Relaxed structures: PdCu3N

In PdCu3N, one N atom in 7 was replaced by B, P or As. All runs used one cell of 35 atoms, in which the atoms and the lattice relaxed.

B substituting for N in PdCu3N (Pm-3m), 1 in 7, relaxed in r2SCAN:
{"group": "R-3", "cell": {"a": 14.402, "c": 6.68}, "sites": [["B", "3b", 0, 0, 0.5], ["Cu", "9e", 0, 0.5, 0], ["Cu", "18f", 0.0243, 0.1199, 0.3281], ["Cu", "18f", 0.0248, 0.6208, 0.3408], ["Cu", "18f", 0.0711, 0.8552, 0], ["N", "18f", 0.05, 0.2427, 0.1586], ["Pd", "3a", 0, 0, 0], ["Pd", "18f", 0.047, 0.2349, 0.6626]]}

B substituting for N in PdCu3N (Pm-3m), 1 in 7, relaxed in PBEsol:
{"group": "R-3", "cell": {"a": 14.315, "c": 6.64}, "sites": [["B", "3b", 0, 0, 0.5], ["Cu", "9e", 0, 0.5, 0], ["Cu", "18f", 0.0243, 0.1202, 0.3278], ["Cu", "18f", 0.0248, 0.6208, 0.3406], ["Cu", "18f", 0.0711, 0.8553, 0], ["N", "18f", 0.05, 0.2426, 0.1588], ["Pd", "3a", 0, 0, 0], ["Pd", "18f", 0.0471, 0.2351, 0.6627]]}

B substituting for N in PdCu3N (Pm-3m), 1 in 7, relaxed in HSE06:
{"group": "R-3", "cell": {"a": 14.458, "c": 6.717}, "sites": [["B", "3b", 0, 0, 0.5], ["Cu", "9e", 0, 0.5, 0], ["Cu", "18f", 0.0245, 0.1204, 0.3278], ["Cu", "18f", 0.0249, 0.621, 0.3414], ["Cu", "18f", 0.0711, 0.8551, 0.0002], ["N", "18f", 0.0501, 0.2431, 0.1578], ["Pd", "3a", 0, 0, 0], ["Pd", "18f", 0.047, 0.2345, 0.6622]]}

P substituting for N in PdCu3N (Pm-3m), 1 in 7, relaxed in r2SCAN:
{"group": "R-3", "cell": {"a": 14.528, "c": 6.773}, "sites": [["Cu", "9e", 0, 0.5, 0], ["Cu", "18f", 0.0255, 0.6237, 0.3491], ["Cu", "18f", 0.0263, 0.1288, 0.3098], ["Cu", "18f", 0.0713, 0.8516, 0.0003], ["N", "18f", 0.053, 0.2479, 0.1489], ["P", "3b", 0, 0, 0.5], ["Pd", "3a", 0, 0, 0], ["Pd", "18f", 0.0467, 0.2316, 0.6581]]}

P substituting for N in PdCu3N (Pm-3m), 1 in 7, relaxed in PBEsol:
{"group": "R-3", "cell": {"a": 14.431, "c": 6.734}, "sites": [["Cu", "9e", 0, 0.5, 0], ["Cu", "18f", 0.0256, 0.6238, 0.3495], ["Cu", "18f", 0.0264, 0.1288, 0.3091], ["Cu", "18f", 0.0711, 0.8515, 0.0003], ["N", "18f", 0.0534, 0.2482, 0.1484], ["P", "3b", 0, 0, 0.5], ["Pd", "3a", 0, 0, 0], ["Pd", "18f", 0.0467, 0.2313, 0.6575]]}

P substituting for N in PdCu3N (Pm-3m), 1 in 7, relaxed in HSE06:
{"group": "R-3", "cell": {"a": 14.601, "c": 6.805}, "sites": [["Cu", "9e", 0, 0.5, 0], ["Cu", "18f", 0.0252, 0.6234, 0.3485], ["Cu", "18f", 0.0263, 0.129, 0.3102], ["Cu", "18f", 0.0718, 0.852, 0.0004], ["N", "18f", 0.0523, 0.2475, 0.1495], ["P", "3b", 0, 0, 0.5], ["Pd", "3a", 0, 0, 0], ["Pd", "18f", 0.0466, 0.2311, 0.6577]]}

As substituting for N in PdCu3N (Pm-3m), 1 in 7, relaxed in r2SCAN:
{"group": "R-3", "cell": {"a": 14.578, "c": 6.822}, "sites": [["As", "3b", 0, 0, 0.5], ["Cu", "9e", 0, 0.5, 0], ["Cu", "18f", 0.0261, 0.6252, 0.3536], ["Cu", "18f", 0.0272, 0.1324, 0.3008], ["Cu", "18f", 0.0711, 0.8496, 0.0007], ["N", "18f", 0.0548, 0.2509, 0.1437], ["Pd", "3a", 0, 0, 0], ["Pd", "18f", 0.0465, 0.2301, 0.6557]]}

As substituting for N in PdCu3N (Pm-3m), 1 in 7, relaxed in PBEsol:
{"group": "R-3", "cell": {"a": 14.477, "c": 6.785}, "sites": [["As", "3b", 0, 0, 0.5], ["Cu", "9e", 0, 0.5, 0], ["Cu", "18f", 0.0262, 0.6254, 0.3542], ["Cu", "18f", 0.0273, 0.1323, 0.2998], ["Cu", "18f", 0.0708, 0.8494, 0.0008], ["N", "18f", 0.0553, 0.2513, 0.1432], ["Pd", "3a", 0, 0, 0], ["Pd", "18f", 0.0466, 0.2297, 0.6548]]}

As substituting for N in PdCu3N (Pm-3m), 1 in 7, relaxed in HSE06:
{"group": "R-3", "cell": {"a": 14.653, "c": 6.856}, "sites": [["As", "3b", 0, 0, 0.5], ["Cu", "9e", 0, 0.5, 0], ["Cu", "18f", 0.0256, 0.6248, 0.3529], ["Cu", "18f", 0.0271, 0.1324, 0.3016], ["Cu", "18f", 0.0718, 0.8502, 0.0008], ["N", "18f", 0.0538, 0.2503, 0.1447], ["Pd", "3a", 0, 0, 0], ["Pd", "18f", 0.0464, 0.2294, 0.655]]}
